RuGe2 (C2/m)

The starting structure is a calculated one, made by putting other elements into a structure from the Materials Project or the Crystallography Open Database and relaxing it with the learned potential PET-OMat.

Method
We optimised the atoms and lattice with plane-wave r2SCAN in our DFT code, keeping the symmetry. For comparison we relaxed it with PBEsol (our DFT code), the machine-learned potential PET-MAD-S 1.6 and mBEEF (VASP).

Computing times, on virtual CPUs of a shared AMD EPYC server
Method | k-points | One run
r2SCAN (our DFT code) | 12×12×5 | 1.8 min on 1 CPU
PBEsol (our DFT code) | 12×12×5 | 75 s on 1 CPU
r2SCAN+rVV10 (our DFT code) | 12×12×5 | 61 s on 1 CPU
mBEEF (VASP) | 12×12×5 | not given
HSE06 (our DFT code) | 10×10×4 | 68 s on 6 CPUs
PET-MAD-S 1.6 | n/a | under 1 s on 1 CPU
One run is the wall time to compute the 6-atom cell from scratch, at fixed geometry with those k-points, plus any analysis of its bands, orbitals and charges, which differs between methods.

mBEEF is a meta-GGA that was fitted to molecules, solids and adsorption together. The density of states is a broadened average over interpolated bands, and can be 20% or more from the value at the Fermi level itself.

Structure
The crystal is monoclinic (C2/m). Its primitive cell in fractional coordinates:
a, b, c = 4.758, 4.758, 7.68 Å; α, β, γ = 117.34°, 117.34°, 37.91°
Ge 0.1462 0.1462 0.5361
Ge 0.8538 0.8538 0.4639
Ge 0.3974 0.3974 0.1064
Ge 0.6026 0.6026 0.8936
Ru 0.1529 0.1529 0.2001
Ru 0.8471 0.8471 0.7999

Stability
At 0 K, r2SCAN finds no imaginary vibration at the zone centre.

Properties
Property | r2SCAN | PBEsol | PET-MAD-S 1.6 | mBEEF
Formation energy (eV/atom) | −0.227 | −0.317 | −0.220 | −0.326
Volume per atom (Å³) | 15.56 | 15.32 | 15.53 | 15.18
Bulk modulus (GPa) | n/a | 162 | 137 | n/a
Density of states at E_F (states/eV per atom) | 0.18 | 0.23 | n/a | 0.15
Shear modulus (GPa) | n/a | 100 | 88 | n/a
Debye temperature from elasticity (K) | n/a | 446 | 419 | n/a
Highest phonon at Γ (cm⁻¹) | 331 | 333 | 314 | n/a

It has no band gap in r2SCAN, and the states at the Fermi level are mainly Ru d and Ge p. BLYP in the program VASP disagrees on the volume per atom, giving 17.15 Å³.